Orthorhombic GdMo2Os4Fe6 from first principles

The starting structure is that of CeRe2Fe10 (Immm), with Ce replaced by Gd, the Fe on one of its sites replaced by Os, and Re replaced by Mo.

VASP relaxed the atoms and the lattice in PBE+U, with PBE PAW potentials (Fe_pv, Mo_pv, Gd, Os), a 520 eV cutoff, Gaussian smearing of 0.1 eV, U = 6 eV on Gd f and 6×6×6 k-points along the computed cell's own vectors. The spins are collinear and spin–orbit coupling is left out, so no moment has an orbital part. An atom's moment is the part within a sphere round it, so the atoms' moments needn't add up to the cell's. In a test, such moments on V to Ni lay typically 0.2 to 0.4 μB from measured ordered moments. In a test, a search of spin orders like the one below ended with antiparallel spins for three in four known antiferromagnets, and with parallel ones for seven in eight ferromagnets.

Computing times, on virtual CPUs of a shared server
Method | k-points | Work | Runs | Total CPU time
PBE+U (VASP) | 6×6×6 | 1 cell of 13 atoms, relaxed | 6 | 11 h
A total includes any relaxation, mostly from another method's geometry, and further runs for band edges, spin states, other properties or references, whose cells and meshes can differ.

The PBE+U formation energy is against the pure elements, each relaxed by the same method, and has no fitted corrections. In a test on known compounds, such values lay typically 0.05 eV per atom from measured enthalpies, and over 0.18 in one case of ten.

The crystal is orthorhombic (Immm). Its 13-atom cell in fractional coordinates:
a, b, c = 6.676, 6.676, 6.676 Å; α, β, γ = 135.27°, 98.27°, 98.38°
Fe 0.2198 0.5 0.7198
Fe 0.7802 0.5 0.2802
Fe 0.233 0.733 0.5
Fe 0.767 0.267 0.5
Fe 0.6394 0 0.6394
Fe 0.3606 0 0.3606
Mo 0.6407 0.6407 0
Mo 0.3593 0.3593 0
Gd 0 0 0
Os 0 0 0.5
Os 0 0.5 0
Os 0.5 0.5 0.5
Os 0.5 0 0

Spin moments in μB, in the same order of atoms:
PBE+U: 2.28 2.28 2.18 2.18 2.48 2.48 −0.22 −0.22 −6.96 0.08 0.08 0.08 0.08

Net spin moment of the 13-atom cell: PBE+U gives 6.33 μB
Formation energy: PBE+U gives 0.048 eV/atom
Volume: PBE+U gives 14.90 Å³ per atom

In PBE+U the state given has antiparallel spins that don't cancel, and no gap or one of under 0.1 eV. Its spins started with sizes of 3 μB on Fe and 7 μB on Gd. The crystal was first relaxed from a start with the spin of Gd opposed to those of the 3d metals, and two other patterns of signs were then tried at that geometry. The first state is the one given. The nearest other had parallel spins, with a net moment of 20.36 μB for this cell, and lay 18 meV per atom of Fe or Gd above it. An order that wasn't tried may lie lower. The relaxation kept the symmetry of the atoms and their starting spins. Any distortions of under 0.02 Å were then averaged out.

As the formation energy is positive, the crystal is unstable against its elements in this method.